Crystal record: Ba3HfZrO7 (I4mm)

Ba3HfZrO7 was built from Sr3HfTiO7 (I4mm; itself made from Sr3Ti2O7 by substitution) by replacing Ti by Zr, then replacing Sr by Ba.

Method
We optimised the atoms and lattice with plane-wave PBEsol in VASP, keeping the symmetry. We then ran LAK (VASP) on the result. For comparison we relaxed it with the machine-learned potential MACE-MPA-0.

Computing times, on virtual CPUs of a shared server
Method | k-points | One run
PBEsol (VASP) | 6×6×6 | 3 min on 2 CPUs
LAK (VASP) | 6×6×6 | 4.2 min on 4 CPUs
MACE-MPA-0 | n/a | under 1 s on 1 CPU
One run is the wall time to compute the 12-atom cell from scratch, at fixed geometry with those k-points, plus any analysis of its bands, orbitals and charges, which differs between methods.

Properties
Band gap (eV): PBEsol gives 3.21, LAK gives 3.96
Formation energy (eV/atom): PBEsol gives −3.313, MACE-MPA-0 gives −3.333
Volume per atom (Å³): PBEsol gives 15.76, MACE-MPA-0 gives 16.46
Bulk modulus (GPa): MACE-MPA-0 gives 123
Harmonic-mean electron mass (m_e): PBEsol gives 0.516
Harmonic-mean hole mass (m_e): PBEsol gives 1.34

In PBEsol the gap is indirect; the valence edge is mainly O p; the conduction edge is mainly Zr d.

Stability
At 0 K, MACE-MPA-0 finds no imaginary vibration in a supercell of 48 atoms.

Structure
The crystal is tetragonal (I4mm). Its primitive cell in fractional coordinates:
a, b, c = 4.17, 4.17, 11.272 Å; α, β, γ = 100.66°, 79.34°, 90°
O 0.4041 0.0959 0.1918
O 0.808 0.192 0.3841
O 0.9992 0.0008 0.0017
O 0.0958 0.4042 0.8084
O 0.5958 0.9042 0.8084
O 0.9041 0.5959 0.1918
O 0.1929 0.8071 0.6141
Zr 0.0969 0.9031 0.8062
Ba 0.3147 0.6853 0.3707
Ba 0.4996 0.5004 0.0009
Ba 0.6861 0.3139 0.6279
Hf 0.903 0.097 0.194

Hf has 6 O at 2.07 to 2.09 Å; Zr has 6 O at 2.08 to 2.13 Å.